Relaxed structures: CsH5P2O8

One point defect at a time was put into CsH5P2O8: O vacancy (site 7 of 8); O vacancy (site 8 of 8); P vacancy (site 2 of 2). The perfect cell has 32 atoms. Its lattice was held, and the atoms relaxed.

CsH5P2O8 (P-1), relaxed in HSE06 (VASP) (doubtful: two programs disagree under PBEsol):
{"group": "P-1", "cell": {"a": 6.923, "b": 7.858, "c": 8.395, "alpha": 74.92, "beta": 67.51, "gamma": 88.84}, "sites": [["Cs", "2i", 0.1314, 0.3178, 0.6523], ["H", "2i", 0.1837, 0.7819, 0.66], ["H", "2i", 0.2544, 0.041, 0.0187], ["H", "2i", 0.2726, 0.5622, 0.9754], ["H", "2i", 0.3994, 0.7644, 0.3211], ["H", "2i", 0.4591, 0.6312, 0.2112], ["O", "2i", 0.0226, 0.2826, 0.3094], ["O", "2i", 0.1728, 0.0587, 0.1419], ["O", "2i", 0.2465, 0.6945, 0.9665], ["O", "2i", 0.3078, 0.378, 0.9925], ["O", "2i", 0.3368, 0.8253, 0.635], ["O", "2i", 0.3623, 0.6446, 0.3262], ["O", "2i", 0.3649, 0.0144, 0.8315], ["O", "2i", 0.3815, 0.2126, 0.2616], ["P", "2i", 0.2128, 0.2408, 0.1693], ["P", "2i", 0.3834, 0.8378, 0.7965]]}

A neutral O vacancy (site 7 of 8) in CsH5P2O8 (P-1), 32-atom cell, relaxed in HSE06 (VASP) (doubtful: two programs disagree under PBEsol):
31
Lattice="6.919 -0.115 0.2018 0.2844 7.8507 0.1884 3.0226 1.8944 7.5993" pbc="T T T"
H 1.823 0.356 0.273
O 4.966 4.769 0.319
H 5.243 3.282 0.443
O 5.41 2.28 0.504
O 1.639 0.744 1.188
P 2.061 2.222 1.416
P 4.927 1.569 1.798
H 3.995 5.298 1.839
O 5.19 7.963 1.815
O 3.493 2.168 2.14
O 1.183 2.863 2.436
H 4.047 6.619 2.58
O 3.708 5.711 2.671
H 6.72 2.353 2.829
Cs 7.242 5.947 2.925
O 5.727 2.116 3
Cs 3.053 3.859 5.032
O 4.451 7.705 5.06
H 3.469 7.409 5.193
H 6.27 3.102 5.273
O 6.61 4.001 5.359
O 9.027 6.859 5.588
O 6.695 7.528 5.904
H 6.282 4.288 6.229
P 5.258 8.06 6.317
O 5.009 1.657 6.447
P 8.123 7.414 6.638
H 8.425 8.747 6.923
O 4.772 7.241 7.525
H 4.972 6.212 7.582
O 5.238 4.82 7.697

A neutral O vacancy (site 7 of 8) in CsH5P2O8 (P-1), 32-atom cell, relaxed in PBEsol (VASP) (doubtful: two programs disagree under PBEsol):
31
Lattice="6.8322 -0.0841 0.2478 0.3155 7.7525 0.1915 3.0453 1.8862 7.5189" pbc="T T T"
H 1.881 0.344 0.231
O 4.863 4.66 0.352
O 5.477 2.248 0.538
H 5.237 3.271 0.464
O 1.66 0.757 1.19
P 2.073 2.234 1.432
P 4.937 1.523 1.816
H 3.984 5.203 1.836
O 5.122 7.812 1.789
O 3.515 2.223 2.154
O 1.189 2.904 2.456
H 4.064 6.569 2.526
O 3.703 5.654 2.67
H 6.745 2.338 2.881
Cs 7.217 5.9 2.951
O 5.748 1.971 3.061
Cs 3.111 3.792 4.956
O 4.336 7.89 5.01
H 3.379 7.401 5.128
O 6.601 3.97 5.349
H 6.259 3.048 5.38
O 8.978 6.752 5.531
O 6.608 7.367 5.803
H 6.275 4.34 6.207
P 5.21 8.03 6.273
O 5.142 1.72 6.454
P 8.035 7.309 6.575
H 8.3 8.665 6.873
O 4.667 7.194 7.444
H 4.95 6.082 7.532
O 5.254 4.855 7.614

A neutral O vacancy (site 7 of 8) in CsH5P2O8 (P-1), 32-atom cell, relaxed in r2SCAN (VASP) (doubtful: two programs disagree under PBEsol):
31
Lattice="6.8041 -0.1146 0.0979 0.2771 7.7825 0.155 2.8639 1.8536 7.3865" pbc="T T T"
H 1.862 0.36 0.275
O 4.887 4.714 0.25
H 5.226 3.256 0.393
O 5.429 2.255 0.463
O 1.606 0.774 1.168
P 2.032 2.258 1.368
O 4.976 7.851 1.596
P 4.865 1.506 1.705
H 3.838 5.219 1.726
O 3.482 2.226 2.068
O 1.164 2.915 2.392
H 3.867 6.569 2.409
O 3.537 5.659 2.542
Cs 7.032 5.854 2.705
H 6.657 2.262 2.751
O 5.71 1.878 2.947
O 4.177 7.831 4.78
Cs 2.966 3.785 4.912
H 3.253 7.374 4.924
O 6.455 3.936 5.147
H 6.128 3.021 5.157
O 8.769 6.679 5.283
O 6.424 7.336 5.598
H 6.136 4.286 6
P 5.048 8.013 6.036
O 4.983 1.656 6.255
P 7.869 7.273 6.322
H 8.158 8.62 6.549
O 4.479 7.192 7.208
H 4.718 6.16 7.295
O 5.033 4.806 7.421

A neutral O vacancy (site 8 of 8) in CsH5P2O8 (P-1), 32-atom cell, relaxed in HSE06 (VASP) (doubtful: two programs disagree under PBEsol):
31
Lattice="6.919 -0.115 0.2018 0.2844 7.8507 0.1884 3.0226 1.8944 7.5993" pbc="T T T"
H 1.858 0.32 0.196
O 5.156 4.871 0.315
O 5.436 2.464 0.419
H 5.301 3.524 0.398
O 1.656 0.709 1.108
P 2.092 2.181 1.351
O 5.276 8.036 1.472
P 4.983 1.627 1.621
O 3.536 2.11 2.059
H 3.559 5.582 2.346
O 1.229 2.808 2.396
H 6.775 2.271 2.752
O 5.781 2.002 2.883
H 3.5 6.047 2.926
Cs 7.012 5.969 2.887
Cs 2.888 3.64 5.077
O 4.578 7.543 5.074
O 6.448 4.001 5.244
H 3.559 7.328 5.197
H 6.193 3.067 5.265
O 9.119 6.838 5.531
O 6.809 7.487 5.913
H 6.167 4.327 6.119
P 5.368 8.012 6.305
O 5.075 1.625 6.363
P 8.27 7.461 6.592
O 8.661 8.948 6.799
O 5.258 4.803 7.647
H 5.047 6.233 7.598
O 4.907 7.261 7.571
H 8.47 9.348 7.728

A neutral O vacancy (site 8 of 8) in CsH5P2O8 (P-1), 32-atom cell, relaxed in PBEsol (VASP) (doubtful: two programs disagree under PBEsol):
31
Lattice="6.8322 -0.0841 0.2478 0.3155 7.7525 0.1915 3.0453 1.8862 7.5189" pbc="T T T"
H 1.857 0.322 0.108
H 5.254 3.663 0.412
O 5.083 4.809 0.378
O 5.465 2.441 0.453
O 1.651 0.715 1.076
P 2.101 2.179 1.354
O 5.197 7.875 1.458
P 4.987 1.596 1.629
O 3.534 2.108 2.108
H 3.579 5.472 2.337
O 1.218 2.833 2.395
H 6.803 2.235 2.786
O 5.804 1.821 2.92
H 3.496 5.928 2.94
Cs 7.001 5.94 2.934
Cs 2.864 3.577 5.027
O 4.54 7.575 4.978
H 3.494 7.24 5.123
O 6.426 3.973 5.206
H 6.139 3.034 5.278
O 9.094 6.712 5.508
O 6.781 7.388 5.842
H 6.151 4.34 6.088
P 5.336 7.97 6.234
O 5.094 1.703 6.308
P 8.239 7.415 6.547
O 8.627 8.881 6.777
H 5.047 6.15 7.54
O 4.847 7.227 7.503
O 5.32 4.833 7.569
H 8.414 9.336 7.842

A neutral O vacancy (site 8 of 8) in CsH5P2O8 (P-1), 32-atom cell, relaxed in r2SCAN (VASP) (doubtful: two programs disagree under PBEsol):
31
Lattice="6.8041 -0.1146 0.0979 0.2771 7.7825 0.155 2.8639 1.8536 7.3865" pbc="T T T"
H 1.85 0.336 0.195
O 5.032 4.799 0.248
O 5.429 2.413 0.392
H 5.241 3.477 0.35
O 1.589 0.75 1.09
P 2.045 2.225 1.299
O 5.042 7.919 1.313
P 4.899 1.562 1.556
O 3.493 2.158 2.015
H 3.452 5.474 2.207
O 1.185 2.894 2.324
H 6.685 2.206 2.669
Cs 6.88 5.899 2.686
O 5.742 1.793 2.829
H 3.401 5.972 2.759
O 4.313 7.64 4.767
H 3.334 7.287 4.931
Cs 2.84 3.616 4.955
O 6.345 3.934 5.027
H 6.088 2.999 5.084
O 8.849 6.651 5.248
O 6.544 7.345 5.611
H 6.055 4.286 5.891
P 5.144 7.973 6.018
O 4.987 1.642 6.172
P 8.009 7.319 6.295
O 8.43 8.805 6.464
H 4.798 6.176 7.294
O 4.615 7.206 7.251
O 5.07 4.774 7.36
H 8.179 9.231 7.379
